Relaxed structures: Ga2AlPAs2

A uniaxial stress strained Ga2AlPAs2 along [001]. Positive strain is tensile. Indices refer to the conventional cell of the ordered crystal (Imm2). The atoms and the rest of the lattice relaxed, so that the only stress is the imposed one.

Ga2AlPAs2 (Imm2), -1.2% uniaxial strain along [001], relaxed in PBE (VASP):
{"group": "Imm2", "cell": {"a": 4.02, "b": 12.059, "c": 5.59}, "sites": [["Al", "2a", 0, 0, 0.9875], ["As", "4d", 0, 0.1656, 0.2488], ["Ga", "4d", 0, 0.338, 0.0061], ["P", "2b", 0, 0.5, 0.2527]]}

Ga2AlPAs2 (Imm2), +1.2% uniaxial strain along [001], relaxed in PBE (VASP):
{"group": "Imm2", "cell": {"a": 3.991, "b": 11.97, "c": 5.726}, "sites": [["Al", "2a", 0, 0, 0.9874], ["As", "4d", 0, 0.1653, 0.2491], ["Ga", "4d", 0, 0.3378, 0.0062], ["P", "2b", 0, 0.5, 0.2521]]}

Ga2AlPAs2 (Imm2), +2.4% uniaxial strain along [001], relaxed in PBE (VASP):
{"group": "Imm2", "cell": {"a": 3.977, "b": 11.93, "c": 5.794}, "sites": [["Al", "2a", 0, 0, 0.0126], ["As", "4d", 0, 0.1652, 0.7508], ["Ga", "4d", 0, 0.3377, 0.9938], ["P", "2b", 0, 0.5, 0.7482]]}

Ga2AlPAs2 (Imm2), +2.4% uniaxial strain along [001], other dimensions held, relaxed in PBE (VASP):
{"group": "Imm2", "cell": {"a": 4.005, "b": 12.014, "c": 5.794}, "sites": [["Al", "2a", 0, 0, 0.9874], ["As", "4d", 0, 0.1653, 0.2492], ["Ga", "4d", 0, 0.3378, 0.0061], ["P", "2b", 0, 0.5, 0.252]]}
